Relaxed structures: Hf4ZnSi

A uniaxial stress strained Hf4ZnSi along [110]. Positive strain is tensile. Indices refer to the conventional cell of the ordered crystal (I422). The atoms and the rest of the lattice relaxed, so that the only stress is the imposed one.

Hf4ZnSi (I422), -2% uniaxial strain along [110], relaxed in PBE (VASP):
{"group": "F222", "cell": {"a": 5.296, "b": 9.169, "c": 9.407}, "sites": [["Hf", "8h", 0.25, 0.25, 0.0962], ["Hf", "8i", 0.25, 0.0929, 0.75], ["Si", "4b", 0, 0, 0.5], ["Zn", "4a", 0, 0, 0]]}

Hf4ZnSi (I422), -1% uniaxial strain along [110], relaxed in PBE (VASP):
{"group": "F222", "cell": {"a": 5.276, "b": 9.262, "c": 9.383}, "sites": [["Hf", "8h", 0.25, 0.25, 0.0956], ["Hf", "8i", 0.25, 0.094, 0.75], ["Si", "4b", 0, 0, 0.5], ["Zn", "4a", 0, 0, 0]]}

Hf4ZnSi (I422), +1% uniaxial strain along [110], relaxed in PBE (VASP):
{"group": "F222", "cell": {"a": 5.241, "b": 9.334, "c": 9.45}, "sites": [["Hf", "8h", 0.25, 0.25, 0.096], ["Hf", "8i", 0.25, 0.0944, 0.75], ["Si", "4b", 0, 0, 0.5], ["Zn", "4a", 0, 0, 0]]}

Hf4ZnSi (I422), +2% uniaxial strain along [110], relaxed in PBE (VASP):
{"group": "F222", "cell": {"a": 5.223, "b": 9.314, "c": 9.543}, "sites": [["Hf", "8h", 0.25, 0.25, 0.097], ["Hf", "8i", 0.25, 0.0938, 0.75], ["Si", "4b", 0, 0, 0.5], ["Zn", "4a", 0, 0, 0]]}

Hf4ZnSi (I422), +2% uniaxial strain along [110], other dimensions held, relaxed in PBE (VASP):
{"group": "F222", "cell": {"a": 5.259, "b": 9.356, "c": 9.543}, "sites": [["Hf", "8h", 0.25, 0.25, 0.0965], ["Hf", "8i", 0.25, 0.0939, 0.75], ["Si", "4b", 0, 0, 0.5], ["Zn", "4a", 0, 0, 0]]}
